Monoclinic Al3Cu5 from first principles

Al3Cu5 was modelled from Ni3Cu5 (P2/m; itself made from Cu by substitution) by replacing Ni by Al.

PBE: plane-wave DFT (Quantum ESPRESSO), gave the structure
SevenNet-0: machine-learned potential, relaxed for itself

Computing times, on virtual CPUs of a shared server
Method | k-points | One run
PBE (Quantum ESPRESSO) | 8×14×5 | 3.1 min on 8 CPUs
revTPSS (VASP) | 8×14×5 | not given
SevenNet-0 | n/a | under 1 s on 1 CPU
One run is the wall time to compute the 8-atom cell from scratch, at fixed geometry with those k-points, plus any analysis of its bands, orbitals and charges, which differs between methods.

The cell's proportions changed by 79% as it relaxed. The relaxed crystal lies within 0.1 Å of the higher symmetry Pmmm. In a test of crystals so near a higher symmetry, about one in twenty had stopped over 1 meV per atom short of its minimum. The density of states is a broadened average over interpolated bands, and can be 20% or more from the value at the Fermi level itself.

Property | PBE | SevenNet-0
Formation energy (eV/atom) | −0.188 | −0.219
Volume per atom (Å³) | 12.89 | 12.81
Bulk modulus (GPa) | n/a | 133
Density of states at E_F (states/eV per atom) | 0.24 | n/a

It has no band gap in PBE, and the states at the Fermi level are mainly Cu p and Cu d. The force field EAM has no result, as it relaxes the crystal to another structure.

At 0 K, SevenNet-0 finds no imaginary vibration in a supercell of 32 atoms.

Monoclinic, P2/m (No. 10), with a = 3.859 Å, b = 3.452 Å, c = 7.742 Å, β = 90.3°
Al 2m (0.000, 0, 0.261), 1d (1/2, 0, 0)
Cu 1f (0, 1/2, 1/2), 1b (0, 1/2, 0), 2n (0.500, 1/2, 0.249), 1g (1/2, 0, 1/2)